Crystal record: HgAuBi2As2 (Pm)

HgAuBi2As2 was derived from HgBiAs (P3m1) by replacing 50% of the Hg by Cd in an ordered pattern, then replacing Cd by Au.

Structure relaxed by PBEsol in a DFT program. Relaxed separately: the hybrid HSE06, the machine-learned potential PET-OMat-S and r2SCAN.

Computing times, on virtual CPUs of a shared AMD EPYC server
Method | k-points | One run
PBEsol | 7×10×6 | 1.7 min on 1 CPU
r2SCAN | 7×10×6 | 88 s on 1 CPU
HSE06 | 6×8×5 | 80 s on 6 CPUs
PET-OMat-S | n/a | under 1 s on 1 CPU
One run is the wall time to compute the 6-atom cell from scratch, at fixed geometry with those k-points, plus any analysis of its bands, orbitals and charges, which differs between methods.

A machine-learned potential finds that this structure, once disturbed, distorts and gains at least 6 meV per atom. HSE06 tends to make a metal's bands too wide and its moments too large, so a GGA is often nearer to measurement. The density of states is a broadened average over interpolated bands, and can be 20% or more from the value at the Fermi level itself. A review of the runs doubts the highest phonon at Γ and density of states from r2SCAN, as this method may have relaxed the cell to another structure than the given one.

Property | PBEsol | HSE06 | PET-OMat-S | r2SCAN
Formation energy (eV/atom) | 0.049 | 0.090 | 0.073 | 0.075
Volume per atom (Å³) | 24.19 | 26.20 | 27.41 | 25.93
Bulk modulus (GPa) | 65 | n/a | n/a | n/a
Density of states at E_F (states/eV per atom) | 0.37 | 0.28 | n/a | 0.33
Shear modulus (GPa) | 20 | n/a | n/a | n/a
Debye temperature from elasticity (K) | 155 | n/a | n/a | n/a
Highest phonon at Γ (cm⁻¹) | 148 | n/a | 159 | 163

It has no band gap in PBEsol. It has none in HSE06 either. With 10×13×7 k-points in place of 7×10×6, PBEsol gives a density of states at E_F of 0.40 states/eV per atom.

At 0 K, PBEsol finds no imaginary vibration at the zone centre, though r2SCAN finds it unstable against strain. In PBEsol it is unstable against its elements.

The crystal is monoclinic, Pm (No. 6), with a = 4.997 Å, b = 4.081 Å, c = 7.118 Å, β = 90.4°. Its sites are As 1b (0.723, 1/2, 0.153), 1a (0.710, 0, 0.689); Au 1a (0.997, 0, 0.000); Hg 1b (0.980, 1/2, 0.501); Bi 1a (0.368, 0, 0.313), 1b (0.349, 1/2, 0.845).